Computed properties of MgY3O (Pmmm)

MgY3O was built from MgSc3O (Pmmm) by replacing Sc by Y.

r2SCAN: meta-GGA DFT (our DFT code), gave the structure
HSE06: hybrid DFT (our DFT code), relaxed for itself

Computing times, on virtual CPUs of a shared Intel Xeon server
Method | k-points | One run
r2SCAN (our DFT code) | 11×8×5 | 55 s on 1 CPU
r2SCAN+D3(BJ) (our DFT code) | 11×8×5 | 36 s on 1 CPU
rMS-RPBEl (VASP) | 11×8×5 | not given
HSE06 (our DFT code) | 9×7×4 | 70 s on 2 CPUs
One run is the wall time to compute the 5-atom cell from scratch, at fixed geometry with those k-points, plus any analysis of its bands, orbitals and charges, which differs between methods.

The plasma energy is the unscreened one, from the bands' slopes on the Fermi surface, which was sampled on a fine grid of its own, and not on the k-mesh. It is not the plasmon's energy, which is shifted by transitions between bands. Among metals that have been measured, Drude fits to optical data mostly come within 10% of such values for simple and noble metals. They are up to about 40% lower for transition metals and their compounds, and lower still for strongly correlated ones. The mean over directions is a root mean square. The resistivity is only the part that phonons cause in a perfect, ordered crystal, by the Boltzmann equation with harmonic phonons and no thermal expansion. In tests, half of 74 compounds measured 1.1 to 2 times r2SCAN's value, or 1.2 to 2.1 times PBEsol's, in part from their defects. A quarter measured more, carbides often several times as much, and a few about a third less than was computed. Oxides are less sure: in IrO₂, both functionals give only about a quarter of a clean crystal's value. The mean over directions is the inverse of the mean conductivity, and is near a polycrystal's value. HSE06 tends to make a metal's bands too wide and its moments too large, so a GGA is often nearer to measurement.

The crystal is orthorhombic (Pmmm). Its primitive cell in extended XYZ format, in Å:
5
Lattice="3.5783 0 0 0 4.709 0 0 0 6.9184" pbc="T T T"
O 0 2.354 0
Mg 0 0 3.459
Y 0 0 0
Y 1.789 2.354 1.674
Y 1.789 2.354 5.245

At 0 K, r2SCAN finds no imaginary vibration in a supercell of 120 atoms, though the machine-learned potential SevenNet-l3i5 finds almost no stiffness against one strain.

Method | Formation energy (eV/atom) | Volume per atom (Å³) | Resistivity from phonons at 300 K (mean over directions), in μΩ cm | Drude plasma energy (mean over directions), in eV
r2SCAN | −1.251 | 23.31 | 38.7 | 3.45
HSE06 | −1.187 | 23.42 | n/a | n/a

It has no band gap in r2SCAN, and the states at the Fermi level are mainly Y d. It has none in HSE06 either.